Relaxed structures: MnCo2Ge

Biaxial strain was applied to MnCo2Ge in the (111) plane. Positive strain is tensile. The atoms and the rest of the lattice relaxed, so that the only stress is the imposed one.

MnCo2Ge (Fm-3m), spin-polarized, relaxed in HISS (our DFT code) (doubtful):
{"group": "Fm-3m", "cell": {"a": 6.045}, "sites": [["Co", "8c", 0.25, 0.25, 0.25], ["Ge", "4b", 0, 0, 0.5], ["Mn", "4a", 0, 0, 0]]}

MnCo2Ge (Fm-3m), -2% biaxial strain in the (111) plane, spin-polarized, relaxed in PBEsol (our DFT code):
{"group": "R-3m", "cell": {"a": 3.917, "c": 9.927}, "sites": [["Co", "6c", 0, 0, 0.2495], ["Ge", "3b", 0, 0, 0.5], ["Mn", "3a", 0, 0, 0]]}

MnCo2Ge (Fm-3m), -2% biaxial strain in the (111) plane, spin-polarized, relaxed in r2SCAN (VASP):
{"group": "R-3m", "cell": {"a": 3.94, "c": 9.976}, "sites": [["Co", "6c", 0, 0, 0.2494], ["Ge", "3b", 0, 0, 0.5], ["Mn", "3a", 0, 0, 0]]}

MnCo2Ge (Fm-3m), -2% biaxial strain in the (111) plane, spin-polarized, relaxed in HSE06 (our DFT code):
{"group": "R-3m", "cell": {"a": 3.965, "c": 10.04}, "sites": [["Co", "6c", 0, 0, 0.2488], ["Ge", "3b", 0, 0, 0.5], ["Mn", "3a", 0, 0, 0]]}

MnCo2Ge (Fm-3m), -1% biaxial strain in the (111) plane, spin-polarized, relaxed in PBEsol (our DFT code):
{"group": "R-3m", "cell": {"a": 3.957, "c": 9.856}, "sites": [["Co", "6c", 0, 0, 0.2497], ["Ge", "3b", 0, 0, 0.5], ["Mn", "3a", 0, 0, 0]]}

MnCo2Ge (Fm-3m), -1% biaxial strain in the (111) plane, spin-polarized, relaxed in r2SCAN (VASP):
{"group": "R-3m", "cell": {"a": 3.981, "c": 9.91}, "sites": [["Co", "6c", 0, 0, 0.2497], ["Ge", "3b", 0, 0, 0.5], ["Mn", "3a", 0, 0, 0]]}

MnCo2Ge (Fm-3m), -1% biaxial strain in the (111) plane, spin-polarized, relaxed in HSE06 (our DFT code):
{"group": "R-3m", "cell": {"a": 4.005, "c": 9.97}, "sites": [["Co", "6c", 0, 0, 0.2494], ["Ge", "3b", 0, 0, 0.5], ["Mn", "3a", 0, 0, 0]]}

MnCo2Ge (Fm-3m), -1% biaxial strain in the (111) plane, spin-polarized, relaxed in HISS (our DFT code) (doubtful):
{"group": "R-3m", "cell": {"a": 4.231, "c": 10.498}, "sites": [["Co", "6c", 0, 0, 0.2491], ["Ge", "3b", 0, 0, 0.5], ["Mn", "3a", 0, 0, 0]]}

MnCo2Ge (Fm-3m), +1% biaxial strain in the (111) plane, spin-polarized, relaxed in PBEsol (our DFT code):
{"group": "R-3m", "cell": {"a": 4.037, "c": 9.734}, "sites": [["Co", "6c", 0, 0, 0.2503], ["Ge", "3b", 0, 0, 0.5], ["Mn", "3a", 0, 0, 0]]}

MnCo2Ge (Fm-3m), +1% biaxial strain in the (111) plane, spin-polarized, relaxed in r2SCAN (VASP):
{"group": "R-3m", "cell": {"a": 4.061, "c": 9.795}, "sites": [["Co", "6c", 0, 0, 0.2503], ["Ge", "3b", 0, 0, 0.5], ["Mn", "3a", 0, 0, 0]]}

MnCo2Ge (Fm-3m), +1% biaxial strain in the (111) plane, spin-polarized, relaxed in HSE06 (our DFT code):
{"group": "R-3m", "cell": {"a": 4.086, "c": 9.946}, "sites": [["Co", "6c", 0, 0, 0.2508], ["Ge", "3b", 0, 0, 0.5], ["Mn", "3a", 0, 0, 0]]}

MnCo2Ge (Fm-3m), +1% biaxial strain in the (111) plane, spin-polarized, relaxed in HISS (our DFT code) (doubtful):
{"group": "R-3m", "cell": {"a": 4.317, "c": 10.437}, "sites": [["Co", "6c", 0, 0, 0.2508], ["Ge", "3b", 0, 0, 0.5], ["Mn", "3a", 0, 0, 0]]}

MnCo2Ge (Fm-3m), +2% biaxial strain in the (111) plane, spin-polarized, relaxed in PBEsol (our DFT code):
{"group": "R-3m", "cell": {"a": 4.077, "c": 9.682}, "sites": [["Co", "6c", 0, 0, 0.2505], ["Ge", "3b", 0, 0, 0.5], ["Mn", "3a", 0, 0, 0]]}

MnCo2Ge (Fm-3m), +2% biaxial strain in the (111) plane, spin-polarized, relaxed in r2SCAN (VASP):
{"group": "R-3m", "cell": {"a": 4.101, "c": 9.746}, "sites": [["Co", "6c", 0, 0, 0.2507], ["Ge", "3b", 0, 0, 0.5], ["Mn", "3a", 0, 0, 0]]}

MnCo2Ge (Fm-3m), +2% biaxial strain in the (111) plane, spin-polarized, relaxed in HISS (our DFT code) (doubtful):
{"group": "R-3m", "cell": {"a": 4.36, "c": 10.405}, "sites": [["Co", "6c", 0, 0, 0.2516], ["Ge", "3b", 0, 0, 0.5], ["Mn", "3a", 0, 0, 0]]}

MnCo2Ge (Fm-3m), +2% biaxial strain in the (111) plane, other dimensions held, spin-polarized, relaxed in PBEsol (our DFT code):
{"group": "R-3m", "cell": {"a": 4.077, "c": 9.792}, "sites": [["Co", "6c", 0, 0, 0.2504], ["Ge", "3b", 0, 0, 0.5], ["Mn", "3a", 0, 0, 0]]}

MnCo2Ge (Fm-3m), +2% biaxial strain in the (111) plane, other dimensions held, spin-polarized, relaxed in r2SCAN (VASP):
{"group": "R-3m", "cell": {"a": 4.101, "c": 9.849}, "sites": [["Co", "6c", 0, 0, 0.2505], ["Ge", "3b", 0, 0, 0.5], ["Mn", "3a", 0, 0, 0]]}

MnCo2Ge (Fm-3m), +2% biaxial strain in the (111) plane, other dimensions held, spin-polarized, relaxed in HSE06 (our DFT code):
{"group": "R-3m", "cell": {"a": 4.127, "c": 9.91}, "sites": [["Co", "6c", 0, 0, 0.2517], ["Ge", "3b", 0, 0, 0.5], ["Mn", "3a", 0, 0, 0]]}

MnCo2Ge (Fm-3m), +2% biaxial strain in the (111) plane, other dimensions held, spin-polarized, relaxed in HISS (our DFT code) (doubtful):
{"group": "R-3m", "cell": {"a": 4.36, "c": 10.469}, "sites": [["Co", "6c", 0, 0, 0.2513], ["Ge", "3b", 0, 0, 0.5], ["Mn", "3a", 0, 0, 0]]}
